ScGaN2O8 (P-4)

ScGaN2O8 was derived from AlPO4 (I-4) by replacing Al by Sc, then replacing 50% of the Sc by Ga in an ordered pattern, then replacing P by N.

The geometry is from PBEsol (Quantum ESPRESSO, 50 Ry cutoff) under symmetry constraints. Single-point runs followed with the hybrid HSE06 (VASP). Values from the machine-learned potential MACE-MPA-0 follow a separate relaxation.

Computing times, on virtual CPUs of a shared Intel Xeon (Granite Rapids) server
Method | k-points | One run
PBEsol (Quantum ESPRESSO) | 5×5×3 | 3.1 min on 1 CPU
r2SCAN (our DFT code) | 5×5×3 | not given
HSE06 (VASP) | 3×3×2 | not given
MACE-MPA-0 | n/a | under 1 s on 1 CPU
One run is the wall time to compute the 12-atom cell from scratch, at fixed geometry with those k-points, plus any analysis of its bands, orbitals and charges, which differs between methods.

A machine-learned potential finds that this structure, once disturbed, distorts and gains at least 84 meV per atom.

The crystal is tetragonal (P-4). Its primitive cell in fractional coordinates:
a, b, c = 4.683, 4.683, 6.566 Å; α, β, γ = 90°, 90°, 90°
O 0.3314 0.1718 0.3496
O 0.8259 0.6762 0.8821
O 0.3238 0.8259 0.1179
O 0.8282 0.3314 0.6504
O 0.6686 0.8282 0.3496
O 0.1741 0.3238 0.8821
O 0.6762 0.1741 0.1179
O 0.1718 0.6686 0.6504
Ga 0 0 0
Sc 0.5 0.5 0.5
N 0.5 0 0.234
N 0 0.5 0.766

Band gap (eV): PBEsol gives 3.85, HSE06 gives 6.02
Formation energy (eV/atom): PBEsol gives −1.023, MACE-MPA-0 gives −1.038
Volume per atom (Å³): PBEsol gives 12.00, MACE-MPA-0 gives 12.62
Harmonic-mean electron mass (m_e): PBEsol gives 2.539

In PBEsol the gap is indirect; the valence edge is mainly O p; the conduction edge is mainly Sc d. RevPBE in our DFT code disagrees on the harmonic-mean electron mass, giving 3.296 m_e.

At 0 K, PBEsol in our DFT code finds it unstable, with imaginary vibration at the zone centre (down to 39i cm⁻¹), though revPBE in our DFT code finds no imaginary vibration at the zone centre.